Relaxed structures: Y5Zr3N8

In Y5Zr3N8, one Zr atom in 6 was replaced by Hf, Ta or Bi. All runs used one cell of 32 atoms, in which the atoms and the lattice relaxed.

Hf substituting for Zr in Y5Zr3N8 (R-3m), 1 in 6, relaxed in r2SCAN:
{"group": "C2/m", "cell": {"a": 11.625, "b": 6.713, "c": 11.689, "beta": 109.37}, "sites": [["Hf", "2c", 0, 0, 0.5], ["N", "4i", 0.1268, 0, 0.3853], ["N", "4i", 0.1281, 0.5, 0.8838], ["N", "4i", 0.1322, 0, 0.8822], ["N", "4i", 0.1322, 0.5, 0.3823], ["N", "8j", 0.1235, 0.2403, 0.6164], ["N", "8j", 0.1252, 0.2568, 0.1182], ["Y", "2a", 0, 0, 0], ["Y", "2d", 0, 0.5, 0.5], ["Y", "4i", 0.25, 0, 0.7499], ["Y", "4i", 0.25, 0.5, 0.7501], ["Y", "8j", 0.0001, 0.2501, 0.2499], ["Zr", "2b", 0, 0.5, 0], ["Zr", "4e", 0.25, 0.25, 0], ["Zr", "4f", 0.25, 0.25, 0.5]]}

Hf substituting for Zr in Y5Zr3N8 (R-3m), 1 in 6, relaxed in PBEsol:
{"group": "C2/m", "cell": {"a": 11.535, "b": 6.661, "c": 11.602, "beta": 109.37}, "sites": [["Hf", "2c", 0, 0, 0.5], ["N", "4i", 0.127, 0, 0.3852], ["N", "4i", 0.1281, 0.5, 0.8839], ["N", "4i", 0.1322, 0, 0.8822], ["N", "4i", 0.1322, 0.5, 0.3822], ["N", "8j", 0.1238, 0.2407, 0.6167], ["N", "8j", 0.1252, 0.2569, 0.1181], ["Y", "2a", 0, 0, 0], ["Y", "2d", 0, 0.5, 0.5], ["Y", "4i", 0.2499, 0.5, 0.75], ["Y", "4i", 0.25, 0, 0.75], ["Y", "8j", 0.0001, 0.2501, 0.25], ["Zr", "2b", 0, 0.5, 0], ["Zr", "4e", 0.25, 0.25, 0], ["Zr", "4f", 0.25, 0.25, 0.5]]}

Hf substituting for Zr in Y5Zr3N8 (R-3m), 1 in 6, relaxed in HSE06:
{"group": "C2/m", "cell": {"a": 11.581, "b": 6.687, "c": 11.645, "beta": 109.37}, "sites": [["Hf", "2c", 0, 0, 0.5], ["N", "4i", 0.1272, 0, 0.3853], ["N", "4i", 0.1282, 0.5, 0.8841], ["N", "4i", 0.1324, 0, 0.8825], ["N", "4i", 0.1324, 0.5, 0.3825], ["N", "8j", 0.1239, 0.2407, 0.6165], ["N", "8j", 0.1252, 0.2571, 0.1179], ["Y", "2a", 0, 0, 0], ["Y", "2d", 0, 0.5, 0.5], ["Y", "4i", 0.25, 0.5, 0.7501], ["Y", "4i", 0.25, 0.5, 0.25], ["Y", "8j", 0.0001, 0.2502, 0.2499], ["Zr", "2b", 0, 0.5, 0], ["Zr", "4e", 0.25, 0.25, 0], ["Zr", "4f", 0.25, 0.25, 0.5]]}

Ta substituting for Zr in Y5Zr3N8 (R-3m), 1 in 6, relaxed in r2SCAN:
{"group": "C2/m", "cell": {"a": 11.592, "b": 6.694, "c": 11.66, "beta": 109.42}, "sites": [["N", "4i", 0.1247, 0, 0.3871], ["N", "4i", 0.1281, 0.5, 0.8836], ["N", "4i", 0.132, 0, 0.882], ["N", "4i", 0.1326, 0.5, 0.3827], ["N", "8j", 0.1206, 0.2355, 0.6141], ["N", "8j", 0.1256, 0.2565, 0.1187], ["Ta", "2c", 0, 0, 0.5], ["Y", "2a", 0, 0, 0], ["Y", "2d", 0, 0.5, 0.5], ["Y", "4i", 0.2493, 0, 0.7494], ["Y", "4i", 0.2493, 0.5, 0.7486], ["Y", "8j", 0.0004, 0.2494, 0.2509], ["Zr", "2b", 0, 0.5, 0], ["Zr", "4e", 0.25, 0.25, 0], ["Zr", "4f", 0.25, 0.25, 0.5]]}

Ta substituting for Zr in Y5Zr3N8 (R-3m), 1 in 6, relaxed in PBEsol:
{"group": "C2/m", "cell": {"a": 11.501, "b": 6.643, "c": 11.573, "beta": 109.41}, "sites": [["N", "4i", 0.1247, 0, 0.3871], ["N", "4i", 0.1281, 0.5, 0.8835], ["N", "4i", 0.132, 0, 0.882], ["N", "4i", 0.1326, 0.5, 0.3828], ["N", "8j", 0.1207, 0.2356, 0.6141], ["N", "8j", 0.1256, 0.2565, 0.1187], ["Ta", "2c", 0, 0, 0.5], ["Y", "2a", 0, 0, 0], ["Y", "2d", 0, 0.5, 0.5], ["Y", "4i", 0.2493, 0.5, 0.7485], ["Y", "4i", 0.2494, 0, 0.7495], ["Y", "8j", 0.0004, 0.2495, 0.2507], ["Zr", "2b", 0, 0.5, 0], ["Zr", "4e", 0.25, 0.25, 0], ["Zr", "4f", 0.25, 0.25, 0.5]]}

Ta substituting for Zr in Y5Zr3N8 (R-3m), 1 in 6, relaxed in HSE06:
{"group": "C2/m", "cell": {"a": 11.545, "b": 6.667, "c": 11.614, "beta": 109.42}, "sites": [["N", "4i", 0.1249, 0, 0.3871], ["N", "4i", 0.1282, 0.5, 0.8839], ["N", "4i", 0.1323, 0, 0.8823], ["N", "4i", 0.1328, 0.5, 0.383], ["N", "8j", 0.1208, 0.2356, 0.6141], ["N", "8j", 0.1255, 0.2568, 0.1183], ["Ta", "2c", 0, 0, 0.5], ["Y", "2a", 0, 0, 0], ["Y", "2d", 0, 0.5, 0.5], ["Y", "4i", 0.2492, 0.5, 0.7485], ["Y", "4i", 0.2493, 0, 0.7494], ["Y", "8j", 0.0005, 0.2495, 0.251], ["Zr", "2b", 0, 0.5, 0], ["Zr", "4e", 0.25, 0.25, 0], ["Zr", "4f", 0.25, 0.25, 0.5]]}

Bi substituting for Zr in Y5Zr3N8 (R-3m), 1 in 6, relaxed in r2SCAN:
{"group": "C2/m", "cell": {"a": 11.768, "b": 6.77, "c": 11.739, "beta": 109.36}, "sites": [["Bi", "2c", 0, 0, 0.5], ["N", "4i", 0.1276, 0.5, 0.8841], ["N", "4i", 0.1316, 0.5, 0.3822], ["N", "4i", 0.132, 0, 0.8814], ["N", "4i", 0.1357, 0, 0.3793], ["N", "8j", 0.1236, 0.2583, 0.117], ["N", "8j", 0.1342, 0.2572, 0.6247], ["Y", "2a", 0, 0, 0], ["Y", "2d", 0, 0.5, 0.5], ["Y", "4i", 0.2484, 0, 0.2452], ["Y", "4i", 0.2487, 0.5, 0.2489], ["Y", "8j", 0.0007, 0.2519, 0.7527], ["Zr", "2b", 0, 0.5, 0], ["Zr", "4e", 0.25, 0.25, 0], ["Zr", "4f", 0.25, 0.25, 0.5]]}

Bi substituting for Zr in Y5Zr3N8 (R-3m), 1 in 6, relaxed in PBEsol:
{"group": "C2/m", "cell": {"a": 11.678, "b": 6.716, "c": 11.65, "beta": 109.36}, "sites": [["Bi", "2c", 0, 0, 0.5], ["N", "4i", 0.1276, 0.5, 0.8843], ["N", "4i", 0.1316, 0.5, 0.3823], ["N", "4i", 0.132, 0, 0.8815], ["N", "4i", 0.1358, 0, 0.379], ["N", "8j", 0.1237, 0.2583, 0.1169], ["N", "8j", 0.1343, 0.2576, 0.625], ["Y", "2a", 0, 0, 0], ["Y", "2d", 0, 0.5, 0.5], ["Y", "4i", 0.2482, 0, 0.2449], ["Y", "4i", 0.2487, 0.5, 0.2488], ["Y", "8j", 0.0006, 0.2519, 0.7526], ["Zr", "2b", 0, 0.5, 0], ["Zr", "4e", 0.25, 0.25, 0], ["Zr", "4f", 0.25, 0.25, 0.5]]}

Bi substituting for Zr in Y5Zr3N8 (R-3m), 1 in 6, relaxed in HSE06:
{"group": "C2/m", "cell": {"a": 11.72, "b": 6.743, "c": 11.694, "beta": 109.36}, "sites": [["Bi", "2c", 0, 0, 0.5], ["N", "4i", 0.1276, 0.5, 0.8842], ["N", "4i", 0.1318, 0.5, 0.3824], ["N", "4i", 0.1322, 0, 0.8817], ["N", "4i", 0.1358, 0, 0.3797], ["N", "8j", 0.1236, 0.2584, 0.1168], ["N", "8j", 0.1341, 0.2567, 0.6243], ["Y", "2a", 0, 0, 0], ["Y", "2d", 0, 0.5, 0.5], ["Y", "4i", 0.2484, 0, 0.2452], ["Y", "4i", 0.2487, 0.5, 0.2489], ["Y", "8j", 0.0007, 0.252, 0.7528], ["Zr", "2b", 0, 0.5, 0], ["Zr", "4e", 0.25, 0.25, 0], ["Zr", "4f", 0.25, 0.25, 0.5]]}
